Relaxed structures: RbO2Cl

Biaxial strain was applied to RbO2Cl in the (001) plane. Positive strain is tensile. The atoms and the rest of the lattice relaxed, so that the only stress is the imposed one.

RbO2Cl (Cmcm), relaxed in LDA (VASP):
{"group": "Cmcm", "cell": {"a": 6.152, "b": 6.139, "c": 7.567}, "sites": [["Cl", "4c", 0, 0.4726, 0.75], ["O", "8g", 0.2061, 0.3219, 0.75], ["Rb", "4a", 0, 0, 0]]}

RbO2Cl (Cmcm), -1% biaxial strain in the (001) plane, relaxed in r2SCAN (our DFT code):
{"group": "Cmcm", "cell": {"a": 6.286, "b": 6.397, "c": 7.874}, "sites": [["Cl", "4c", 0, 0.4665, 0.75], ["O", "8g", 0.203, 0.3228, 0.75], ["Rb", "4a", 0, 0, 0]]}

RbO2Cl (Cmcm), -1% biaxial strain in the (001) plane, relaxed in PBEsol (our DFT code):
{"group": "Cmcm", "cell": {"a": 6.192, "b": 6.45, "c": 7.889}, "sites": [["Cl", "4c", 0, 0.4618, 0.75], ["O", "8g", 0.2073, 0.3198, 0.75], ["Rb", "4a", 0, 0, 0]]}

RbO2Cl (Cmcm), -1% biaxial strain in the (001) plane, relaxed in r2SCAN+D4 (our DFT code):
{"group": "Cmcm", "cell": {"a": 6.283, "b": 6.333, "c": 7.807}, "sites": [["Cl", "4c", 0, 0.4692, 0.25], ["O", "8g", 0.2028, 0.3239, 0.25], ["Rb", "4a", 0, 0, 0]]}

RbO2Cl (Cmcm), -1% biaxial strain in the (001) plane, relaxed in LDA (CP2K):
{"group": "Cmcm", "cell": {"a": 6.111, "b": 6.127, "c": 7.678}, "sites": [["Cl", "4c", 0, 0.4693, 0.75], ["O", "8g", 0.2096, 0.3187, 0.75], ["Rb", "4a", 0, 0, 0]]}

RbO2Cl (Cmcm), -0.5% biaxial strain in the (001) plane, relaxed in r2SCAN (our DFT code):
{"group": "Cmcm", "cell": {"a": 6.318, "b": 6.429, "c": 7.843}, "sites": [["Cl", "4c", 0, 0.4664, 0.25], ["O", "8g", 0.2021, 0.3236, 0.25], ["Rb", "4a", 0, 0, 0]]}

RbO2Cl (Cmcm), -0.5% biaxial strain in the (001) plane, relaxed in PBEsol (our DFT code):
{"group": "Cmcm", "cell": {"a": 6.223, "b": 6.483, "c": 7.861}, "sites": [["Cl", "4c", 0, 0.4618, 0.75], ["O", "8g", 0.2063, 0.3205, 0.75], ["Rb", "4a", 0, 0, 0]]}

RbO2Cl (Cmcm), -0.5% biaxial strain in the (001) plane, relaxed in r2SCAN+D4 (our DFT code):
{"group": "Cmcm", "cell": {"a": 6.315, "b": 6.365, "c": 7.775}, "sites": [["Cl", "4c", 0, 0.4691, 0.75], ["O", "8g", 0.2019, 0.3247, 0.75], ["Rb", "4a", 0, 0, 0]]}

RbO2Cl (Cmcm), -0.5% biaxial strain in the (001) plane, relaxed in LDA (CP2K):
{"group": "Cmcm", "cell": {"a": 6.142, "b": 6.158, "c": 7.643}, "sites": [["Cl", "4c", 0, 0.4693, 0.25], ["O", "8g", 0.2086, 0.3195, 0.25], ["Rb", "4a", 0, 0, 0]]}

RbO2Cl (Cmcm), +0.5% biaxial strain in the (001) plane, relaxed in r2SCAN (our DFT code):
{"group": "Cmcm", "cell": {"a": 6.381, "b": 6.494, "c": 7.781}, "sites": [["Cl", "4c", 0, 0.4662, 0.25], ["O", "8g", 0.2002, 0.3249, 0.25], ["Rb", "4a", 0, 0, 0]]}

RbO2Cl (Cmcm), +0.5% biaxial strain in the (001) plane, relaxed in PBEsol (our DFT code):
{"group": "Cmcm", "cell": {"a": 6.285, "b": 6.548, "c": 7.807}, "sites": [["Cl", "4c", 0, 0.4617, 0.75], ["O", "8g", 0.2045, 0.322, 0.75], ["Rb", "4a", 0, 0, 0]]}

RbO2Cl (Cmcm), +0.5% biaxial strain in the (001) plane, relaxed in r2SCAN+D4 (our DFT code):
{"group": "Cmcm", "cell": {"a": 6.378, "b": 6.429, "c": 7.713}, "sites": [["Cl", "4c", 0, 0.469, 0.75], ["O", "8g", 0.2, 0.3261, 0.75], ["Rb", "4a", 0, 0, 0]]}

RbO2Cl (Cmcm), +0.5% biaxial strain in the (001) plane, relaxed in LDA (CP2K):
{"group": "Cmcm", "cell": {"a": 6.203, "b": 6.22, "c": 7.575}, "sites": [["Cl", "4c", 0, 0.4687, 0.25], ["O", "8g", 0.2068, 0.3205, 0.25], ["Rb", "4a", 0, 0, 0]]}

RbO2Cl (Cmcm), +1% biaxial strain in the (001) plane, relaxed in r2SCAN (our DFT code):
{"group": "Cmcm", "cell": {"a": 6.413, "b": 6.526, "c": 7.755}, "sites": [["Cl", "4c", 0, 0.466, 0.75], ["O", "8g", 0.1994, 0.3254, 0.75], ["Rb", "4a", 0, 0, 0]]}

RbO2Cl (Cmcm), +1% biaxial strain in the (001) plane, relaxed in PBEsol (our DFT code):
{"group": "Cmcm", "cell": {"a": 6.317, "b": 6.581, "c": 7.779}, "sites": [["Cl", "4c", 0, 0.4616, 0.75], ["O", "8g", 0.2035, 0.3227, 0.75], ["Rb", "4a", 0, 0, 0]]}

RbO2Cl (Cmcm), +1% biaxial strain in the (001) plane, relaxed in LDA (VASP):
{"group": "Cmcm", "cell": {"a": 6.214, "b": 6.2, "c": 7.492}, "sites": [["Cl", "4c", 0, 0.4728, 0.25], ["O", "8g", 0.2042, 0.3237, 0.25], ["Rb", "4a", 0, 0, 0]]}

RbO2Cl (Cmcm), +1% biaxial strain in the (001) plane, relaxed in r2SCAN+D4 (our DFT code):
{"group": "Cmcm", "cell": {"a": 6.41, "b": 6.461, "c": 7.681}, "sites": [["Cl", "4c", 0, 0.4691, 0.25], ["O", "8g", 0.1991, 0.3269, 0.25], ["Rb", "4a", 0, 0, 0]]}

RbO2Cl (Cmcm), +1% biaxial strain in the (001) plane, other dimensions held, relaxed in r2SCAN (our DFT code):
{"group": "Cmcm", "cell": {"a": 6.413, "b": 6.526, "c": 7.812}, "sites": [["Cl", "4c", 0, 0.4659, 0.75], ["O", "8g", 0.1994, 0.3254, 0.75], ["Rb", "4a", 0, 0, 0]]}

RbO2Cl (Cmcm), +1% biaxial strain in the (001) plane, other dimensions held, relaxed in PBEsol (our DFT code):
{"group": "Cmcm", "cell": {"a": 6.317, "b": 6.581, "c": 7.833}, "sites": [["Cl", "4c", 0, 0.4618, 0.75], ["O", "8g", 0.2036, 0.3229, 0.75], ["Rb", "4a", 0, 0, 0]]}

RbO2Cl (Cmcm), +1% biaxial strain in the (001) plane, other dimensions held, relaxed in r2SCAN+D4 (our DFT code):
{"group": "Cmcm", "cell": {"a": 6.41, "b": 6.461, "c": 7.746}, "sites": [["Cl", "4c", 0, 0.4688, 0.25], ["O", "8g", 0.1993, 0.3267, 0.25], ["Rb", "4a", 0, 0, 0]]}

RbO2Cl (Cmcm), +1% biaxial strain in the (001) plane, other dimensions held, relaxed in LDA (CP2K):
{"group": "Cmcm", "cell": {"a": 6.234, "b": 6.251, "c": 7.607}, "sites": [["Cl", "4c", 0, 0.4685, 0.75], ["O", "8g", 0.206, 0.3213, 0.75], ["Rb", "4a", 0, 0, 0]]}
